Relaxed structures: PbSnO3

In PbSnO3, every Sn atom was replaced by Ti or Zr. Each began in the structure of PbSnO3, and the atoms and the lattice relaxed within its symmetry.

PbTiO3 (Pm-3m), held on the lattice of PbSnO3, relaxed in PBEsol (Quantum ESPRESSO):
{"group": "Pm-3m", "cell": {"a": 4.079}, "sites": [["O", "3c", 0, 0.5, 0.5], ["Pb", "1a", 0, 0, 0], ["Ti", "1b", 0.5, 0.5, 0.5]]}
